Tetragonal IrPt2Zn from first principles

IrPt2Zn was built from RhPt2Zn (P4/mmm) by replacing Rh by Ir.

Method
Our DFT code relaxed the cell in r2SCAN, with our DFT code's soft PAW datasets, plane waves to 500 eV, Gaussian smearing of 0.1 eV. A copy was also relaxed with the hybrid HSE06 (our DFT code).

Computing times, on virtual CPUs of a shared AMD EPYC server
Method | k-points | One run
r2SCAN (our DFT code) | 10×10×9 | 42 s on 1 CPU
rMS-RPBEl (VASP) | 10×10×9 | not given
SCAN (VASP) | 10×10×9 | not given
HSE06 (our DFT code) | 8×8×7 | 50 s on 2 CPUs
HSE12s (our DFT code) | 8×8×7 | 60 s on 2 CPUs
One run is the wall time to compute the 4-atom cell from scratch, at fixed geometry with those k-points, plus any analysis of its bands, orbitals and charges, which differs between methods.

The plasma energy is the unscreened one, from the bands' slopes on the Fermi surface, which was sampled on a fine grid of its own, and not on the k-mesh. It is not the plasmon's energy, which is shifted by transitions between bands. Among metals that have been measured, Drude fits to optical data mostly come within 10% of such values for simple and noble metals. They are up to about 40% lower for transition metals and their compounds, and lower still for strongly correlated ones. The mean over directions is a root mean square. Spin-orbit coupling can matter with Ir and Pt: in tests on metals with 5d elements, it lowered the plasma energy by 5% typically and 17% at most. The resistivity is only the part that phonons cause in a perfect, ordered crystal, by the Boltzmann equation with harmonic phonons and no thermal expansion. In tests, half of 74 compounds measured 1.1 to 2 times r2SCAN's value, or 1.2 to 2.1 times PBEsol's, in part from their defects. A quarter measured more, carbides often several times as much, and a few about a third less than was computed. Spin-orbit coupling is left out, and can matter with Ir or Pt: in tests with Ta, W, Re, Ir and Pt, leaving it out put the resistivity 4 to 36% low. The mean over directions is the inverse of the mean conductivity, and is near a polycrystal's value. HSE06 tends to make a metal's bands too wide and its moments too large, so a GGA is often nearer to measurement.

Structure
{"space_group": "P4/mmm (No. 123)", "abc_angstrom": [3.831, 3.831, 3.959], "angles": [90, 90, 90], "sites": [["Zn", "1c", 0.5, 0.5, 0], ["Ir", "1a", 0, 0, 0], ["Pt", "2e", 0, 0.5, 0.5]]}

Properties
Method | Formation energy (eV/atom) | Volume per atom (Å³) | Resistivity from phonons at 300 K (mean over directions), in μΩ cm | Drude plasma energy (mean over directions), in eV
r2SCAN | −0.189 | 14.53 | 12.5 | 6.51
HSE06 | −0.247 | 14.45 | n/a | n/a

It has no band gap in r2SCAN, and the states at the Fermi level are mainly Pt d and Ir d. It has none in HSE06 or HSE12s either.

Stability
At 0 K, r2SCAN finds no imaginary vibration in a supercell of 192 atoms.